MnTe2 (P-3m1)

MnTe2 was built from MnTe2 (Pa-3) by relaxing it anew from the octahedral (1T) structure.

We optimised the atoms and lattice with plane-wave rev-vdW-DF2 in VASP, keeping the symmetry. We then ran the hybrid HSE06 (VASP) and r2SCAN (GPAW) on the result. For comparison we relaxed it with LDA (GPAW).

Computing times, on virtual CPUs of a shared server
Method | k-points | One run
rev-vdW-DF2 (VASP) | 12×12×6 | not given
LDA (GPAW) | 12×12×6 | 70 s on 2 CPUs
r2SCAN (GPAW) | 12×12×6 | 2.1 min on 4 CPUs
HSE06 (VASP) | 7×7×4 | not given
One run is the wall time to compute the 3-atom cell from scratch, at fixed geometry with those k-points, plus any analysis of its bands, orbitals and charges, which differs between methods.

The density of states is a broadened average over interpolated bands, and can be 20% or more from the value at the Fermi level itself. The formation energy's elemental references include antiferromagnetic fcc Mn. The Fermi velocity is from interpolated bands, which at times puts it 10 to 20% too low. Bulk MnTe2 (octahedral (1T)) was computed with parallel spins. At its relaxed geometry under rev-vdW-DF2, one antiparallel start ends about 35 meV per magnetic atom higher, and no other order was tried.

The crystal is trigonal (P-3m1). Its primitive cell in extended XYZ format, in Å:
3
Lattice="3.7989 0 0 -1.8994 3.2899 0 0 0 6.0241" pbc="T T T"
Mn 0 0 0
Te 0 2.193 1.526
Te 1.899 1.097 4.498

Property | Method and value
Formation energy (eV/atom) | rev-vdW-DF2 gives −0.189, LDA gives −0.121
Spin moment per atom (μB) | rev-vdW-DF2 gives 0.95, HSE06 gives 1.05, r2SCAN gives 1.04, LDA gives 0.73
Volume per atom (Å³) | rev-vdW-DF2 gives 25.10, LDA gives 22.34
Density of states at E_F (states/eV per atom) | rev-vdW-DF2 gives 0.71, r2SCAN gives 0.38, LDA gives 0.77
Mean Fermi velocity (10⁵ m/s) | rev-vdW-DF2 gives 3.8, r2SCAN gives 6.5, LDA gives 3.2

It has no band gap in rev-vdW-DF2, and the states at the Fermi level are mainly Mn d and Te p.

A sample of this composition has been made, with a cell that fits Pa-3 (Tokuda et al., 2019).